Relaxed structures: Sr2GeSe4

In Sr2GeSe4, one Se atom in 16 (3-fold site) was replaced by Cl, I or Bi. All runs used one cell of 28 atoms, in which the atoms and the lattice relaxed.

Sr2GeSe4 (Ama2), relaxed in HSE06:
{"group": "Ama2", "cell": {"a": 10.386, "b": 10.699, "c": 7.452}, "sites": [["Ge", "4b", 0.25, 0.2278, 0.5381], ["Se", "4b", 0.25, 0.0729, 0.7658], ["Se", "4b", 0.25, 0.424, 0.6872], ["Se", "8c", 0.0636, 0.2224, 0.357], ["Sr", "4a", 0, 0, 0.9999], ["Sr", "4b", 0.25, 0.3111, 0.0549]]}

Sr2GeSe4 (Ama2), relaxed in r2SCAN+rVV10:
{"group": "Ama2", "cell": {"a": 10.274, "b": 10.54, "c": 7.428}, "sites": [["Ge", "4b", 0.25, 0.2251, 0.5367], ["Se", "4b", 0.25, 0.0686, 0.7656], ["Se", "4b", 0.25, 0.4237, 0.6884], ["Se", "8c", 0.0604, 0.2173, 0.3569], ["Sr", "4a", 0, 0, 0.0007], ["Sr", "4b", 0.25, 0.3078, 0.0546]]}

Sr2GeSe4 (Ama2), relaxed in HISS:
{"group": "Ama2", "cell": {"a": 10.337, "b": 10.667, "c": 7.44}, "sites": [["Ge", "4b", 0.25, 0.2272, 0.5384], ["Se", "4b", 0.25, 0.0731, 0.7644], ["Se", "4b", 0.25, 0.4226, 0.6864], ["Se", "8c", 0.0642, 0.2218, 0.3581], ["Sr", "4a", 0, 0, 0], ["Sr", "4b", 0.25, 0.3116, 0.0545]]}

I substituting for Se (3-fold site) in Sr2GeSe4 (Ama2), 1 in 16, spin-polarized, relaxed in HSE06:
28
Lattice="0.1323 0.007 -7.448 -10.7527 0.0294 0.1871 -0.0307 10.6646 -0.01" pbc="T T T"
Sr -10.633 10.658 -7.108
Se -5.934 3.028 -6.426
Se -4.643 7.742 -6.333
Se -9.813 2.948 -6.182
Se -0.824 7.761 -6.062
Se -7.799 9.924 -5.817
Se -2.664 0.822 -5.677
Se -2.704 4.556 -5.065
Se -8.032 6.157 -4.976
Sr -7.677 2.004 -4.093
Ge -2.719 2.451 -3.967
Ge -7.814 8.345 -3.997
Sr -2.899 8.741 -3.992
Sr 0.013 5.228 -3.842
Sr -5.329 5.383 -3.711
Se -4.702 2.393 -2.641
Se -0.818 2.404 -2.589
Se -5.839 8.326 -2.607
I -10.191 8.218 -2.053
Se -8.058 4.558 -1.941
Se -2.71 6.119 -1.863
Se -8.189 0.842 -1.353
Se -2.681 9.883 -1.221
Sr -2.765 3.328 -0.368
Sr -7.58 7.227 -0.255
Ge -8.082 2.922 -0.222
Sr -5.396 0.08 -0.136
Ge -2.759 7.76 -0.143

I substituting for Se (3-fold site) in Sr2GeSe4 (Ama2), 1 in 16, spin-polarized, relaxed in PBEsol:
28
Lattice="0.1005 0.0004 -7.3611 -10.5417 -0.0017 0.1431 0.0003 10.4334 -0.0001" pbc="T T T"
Sr -10.439 10.411 -7.037
Se -5.809 2.978 -6.324
Se -4.583 7.516 -6.242
Se -9.746 2.911 -6.121
Se -0.709 7.525 -6.039
Se -7.678 9.726 -5.756
Se -2.636 0.734 -5.666
Se -2.668 4.455 -5.036
Se -7.871 5.935 -4.955
Sr -7.614 1.989 -4.055
Sr -2.787 8.491 -3.968
Ge -2.66 2.344 -3.919
Ge -7.649 8.128 -3.926
Sr 0 5.107 -3.81
Sr -5.224 5.237 -3.648
Se -4.638 2.299 -2.565
Se -0.704 2.254 -2.59
Se -5.655 8.142 -2.522
I -10.027 8.128 -2.182
Se -7.915 4.499 -1.965
Se -2.6 5.929 -1.918
Se -8.05 0.791 -1.35
Se -2.596 9.692 -1.24
Sr -2.622 3.203 -0.382
Sr -7.492 7.115 -0.261
Ge -7.934 2.885 -0.211
Ge -2.667 7.554 -0.16
Sr -5.298 0.07 -0.137

I substituting for Se (3-fold site) in Sr2GeSe4 (Ama2), 1 in 16, spin-polarized, relaxed in r2SCAN:
28
Lattice="0.1396 0.0033 -7.4545 -10.719 0.0179 0.1984 -0.0191 10.63 -0.0045" pbc="T T T"
Sr -10.589 10.61 -7.103
Se -5.919 3.033 -6.407
Se -4.613 7.69 -6.32
Se -9.821 2.953 -6.184
Se -0.776 7.709 -6.079
Se -7.766 9.897 -5.796
Se -2.652 0.792 -5.67
Se -2.694 4.524 -5.068
Se -7.993 6.122 -4.985
Sr -7.677 2.003 -4.08
Ge -2.697 2.421 -3.957
Ge -7.773 8.306 -3.986
Sr -2.846 8.689 -3.983
Sr 0.024 5.208 -3.864
Sr -5.302 5.354 -3.7
Se -4.675 2.366 -2.613
Se -0.77 2.352 -2.612
Se -5.796 8.305 -2.594
I -10.173 8.214 -2.081
Se -8.037 4.555 -1.931
Se -2.681 6.074 -1.855
Se -8.172 0.841 -1.34
Se -2.675 9.848 -1.214
Sr -2.68 3.294 -0.36
Ge -8.072 2.923 -0.203
Sr -7.564 7.219 -0.249
Sr -5.382 0.09 -0.122
Ge -2.739 7.721 -0.132

I substituting for Se (3-fold site) in Sr2GeSe4 (Ama2), 1 in 16, spin-polarized, relaxed in r2SCAN+rVV10:
28
Lattice="0.1348 -0.0008 -7.4216 -10.6088 0.0036 0.1927 -0.0049 10.5086 0.0016" pbc="T T T"
Sr -10.476 10.475 -7.058
Se -5.851 3.013 -6.365
Se -4.564 7.567 -6.284
Se -9.769 2.942 -6.167
Se -0.714 7.581 -6.074
Se -7.683 9.795 -5.753
Se -2.627 0.745 -5.648
Se -2.667 4.462 -5.055
Se -7.905 6.028 -4.974
Sr -7.636 1.996 -4.056
Ge -7.684 8.202 -3.953
Sr -2.777 8.556 -3.965
Ge -2.66 2.367 -3.933
Sr 0.023 5.151 -3.842
Sr -5.243 5.279 -3.668
Se -4.631 2.31 -2.585
Se -0.711 2.273 -2.619
Se -5.708 8.223 -2.566
I -10.098 8.16 -2.119
Se -7.957 4.52 -1.924
Se -2.631 5.972 -1.858
Se -8.094 0.819 -1.332
Se -2.638 9.74 -1.216
Sr -2.603 3.223 -0.357
Sr -7.514 7.162 -0.25
Ge -7.995 2.899 -0.193
Sr -5.329 0.087 -0.11
Ge -2.692 7.614 -0.133

I substituting for Se (3-fold site) in Sr2GeSe4 (Ama2), 1 in 16, spin-polarized, relaxed in HISS:
28
Lattice="0.1474 0.0055 -7.4349 -10.709 0.0287 0.2094 -0.0299 10.6305 -0.0077" pbc="T T T"
Sr -10.573 10.613 -7.079
Se -5.913 3.025 -6.404
Se -4.601 7.712 -6.315
Se -9.761 2.943 -6.17
Se -0.812 7.73 -6.048
Se -7.742 9.889 -5.785
Se -2.642 0.822 -5.646
Se -2.689 4.527 -5.041
Se -7.992 6.16 -4.948
Sr -7.639 1.989 -4.067
Ge -7.768 8.33 -3.986
Sr -2.868 8.719 -3.972
Ge -2.699 2.438 -3.95
Sr 0.024 5.215 -3.838
Sr -5.3 5.364 -3.694
Se -4.663 2.381 -2.627
Se -0.806 2.387 -2.59
Se -5.82 8.308 -2.603
I -10.155 8.183 -2.015
Se -8.023 4.535 -1.916
Se -2.703 6.1 -1.833
Se -8.157 0.847 -1.332
Se -2.678 9.838 -1.202
Sr -2.72 3.318 -0.353
Ge -8.056 2.913 -0.21
Sr -7.545 7.195 -0.245
Sr -5.372 0.089 -0.126
Ge -2.749 7.73 -0.13

Bi substituting for Se (3-fold site) in Sr2GeSe4 (Ama2), 1 in 16, spin-polarized, relaxed in HSE06:
28
Lattice="0.0338 -0.0167 -7.5053 -10.4932 -0.0491 0.0474 0.0494 10.6617 0.0239" pbc="T T T"
Sr -10.35 10.509 -7.048
Se -5.895 2.931 -6.51
Se -4.542 7.675 -6.486
Se -9.759 2.889 -6.333
Se -0.738 7.62 -6.216
Se -2.686 0.741 -5.769
Se -7.588 9.853 -5.721
Se -2.73 4.473 -5.192
Se -7.783 6.111 -5.056
Sr -7.66 1.963 -4.145
Ge -2.669 2.388 -4.068
Sr -2.785 8.653 -4.103
Sr -0.022 5.194 -3.99
Ge -7.725 8.245 -3.953
Sr -5.212 5.309 -3.634
Se -0.714 2.296 -2.773
Se -4.581 2.333 -2.654
Se -5.703 8.266 -2.662
Bi -9.981 8.536 -2.511
Se -7.932 4.55 -1.975
Se -2.509 6.064 -1.961
Se -8.027 0.775 -1.381
Se -2.42 9.822 -1.305
Sr -2.52 3.26 -0.434
Ge -7.908 2.883 -0.281
Sr -7.52 7.3 -0.291
Sr -5.239 0.021 -0.185
Ge -2.573 7.701 -0.231

Bi substituting for Se (3-fold site) in Sr2GeSe4 (Ama2), 1 in 16, spin-polarized, relaxed in PBEsol:
28
Lattice="0.0331 -0.0052 -7.423 -10.319 -0.0139 0.0467 0.0138 10.4488 0.0077" pbc="T T T"
Sr -10.208 10.349 -6.912
Se -5.765 2.926 -6.447
Se -4.521 7.507 -6.413
Se -9.661 2.902 -6.26
Se -0.684 7.465 -6.114
Se -2.671 0.713 -5.749
Se -7.453 9.719 -5.695
Se -2.717 4.443 -5.167
Se -7.655 5.988 -5.021
Sr -7.557 1.989 -4.106
Sr -2.776 8.495 -4.075
Ge -2.642 2.352 -4.028
Sr -0.035 5.102 -3.95
Ge -7.617 8.132 -3.897
Sr -5.135 5.232 -3.576
Se -0.662 2.239 -2.747
Se -4.56 2.29 -2.598
Se -5.588 8.144 -2.586
Bi -9.898 8.429 -2.485
Se -7.826 4.512 -2.011
Se -2.45 5.928 -1.996
Se -7.961 0.71 -1.402
Se -2.356 9.679 -1.31
Sr -2.47 3.174 -0.437
Ge -7.795 2.847 -0.295
Sr -7.484 7.193 -0.3
Sr -5.161 0.025 -0.231
Ge -2.529 7.538 -0.223

Bi substituting for Se (3-fold site) in Sr2GeSe4 (Ama2), 1 in 16, spin-polarized, relaxed in r2SCAN:
28
Lattice="0.0353 -0.0181 -7.5142 -10.4786 -0.0416 0.0496 0.0419 10.6287 0.026" pbc="T T T"
Sr -10.345 10.489 -7.052
Se -5.88 2.944 -6.514
Se -4.544 7.627 -6.489
Se -9.762 2.908 -6.344
Se -0.726 7.584 -6.224
Se -2.688 0.726 -5.768
Se -7.579 9.839 -5.721
Se -2.721 4.457 -5.197
Se -7.774 6.092 -5.07
Sr -7.66 1.973 -4.145
Ge -2.664 2.373 -4.063
Sr -2.788 8.622 -4.105
Sr -0.019 5.184 -3.988
Ge -7.718 8.225 -3.954
Sr -5.205 5.295 -3.65
Se -0.7 2.268 -2.774
Se -4.585 2.313 -2.653
Se -5.691 8.258 -2.66
Bi -9.981 8.534 -2.519
Se -7.923 4.555 -1.975
Se -2.505 6.034 -1.962
Se -8.022 0.776 -1.383
Se -2.425 9.795 -1.304
Sr -2.514 3.241 -0.429
Ge -7.9 2.889 -0.275
Sr -7.529 7.288 -0.295
Sr -5.233 0.023 -0.19
Ge -2.572 7.67 -0.222

Bi substituting for Se (3-fold site) in Sr2GeSe4 (Ama2), 1 in 16, spin-polarized, relaxed in r2SCAN+rVV10:
28
Lattice="0.0305 -0.0159 -7.4834 -10.3834 -0.0351 0.0431 0.0354 10.5141 0.0231" pbc="T T T"
Sr -10.263 10.391 -7.028
Se -5.816 2.945 -6.49
Se -4.52 7.521 -6.463
Se -9.708 2.909 -6.334
Se -0.689 7.485 -6.218
Se -2.673 0.701 -5.746
Se -7.516 9.758 -5.699
Se -2.705 4.423 -5.185
Se -7.699 6.017 -5.067
Sr -7.615 1.984 -4.132
Sr -2.761 8.513 -4.099
Ge -2.641 2.344 -4.043
Sr -0.023 5.139 -3.967
Ge -7.653 8.143 -3.938
Sr -5.16 5.241 -3.621
Se -0.67 2.232 -2.763
Se -4.563 2.272 -2.639
Se -5.631 8.192 -2.641
Bi -9.917 8.441 -2.513
Se -7.862 4.533 -1.978
Se -2.478 5.951 -1.964
Se -7.955 0.762 -1.391
Se -2.405 9.707 -1.315
Sr -2.49 3.189 -0.424
Ge -7.831 2.872 -0.279
Sr -7.495 7.23 -0.298
Sr -5.19 0.023 -0.193
Ge -2.546 7.582 -0.227

Bi substituting for Se (3-fold site) in Sr2GeSe4 (Ama2), 1 in 16, spin-polarized, relaxed in HISS:
28
Lattice="0.0367 -0.0194 -7.491 -10.4583 -0.0462 0.0514 0.0465 10.6389 0.0277" pbc="T T T"
Sr -10.322 10.486 -7.052
Se -5.887 2.932 -6.493
Se -4.518 7.656 -6.471
Se -9.725 2.888 -6.33
Se -0.743 7.598 -6.221
Se -2.67 0.744 -5.739
Se -7.573 9.828 -5.695
Se -2.722 4.451 -5.172
Se -7.758 6.108 -5.039
Sr -7.643 1.955 -4.128
Ge -2.658 2.38 -4.053
Sr -2.767 8.636 -4.088
Sr -0.023 5.188 -3.988
Ge -7.693 8.227 -3.949
Sr -5.195 5.294 -3.627
Se -0.715 2.305 -2.766
Se -4.556 2.324 -2.651
Se -5.691 8.254 -2.666
Bi -9.922 8.478 -2.499
Se -7.906 4.537 -1.956
Se -2.514 6.055 -1.94
Se -7.992 0.791 -1.366
Se -2.431 9.792 -1.296
Sr -2.508 3.263 -0.423
Ge -7.886 2.884 -0.275
Sr -7.476 7.273 -0.283
Sr -5.22 0.03 -0.172
Ge -2.573 7.686 -0.231
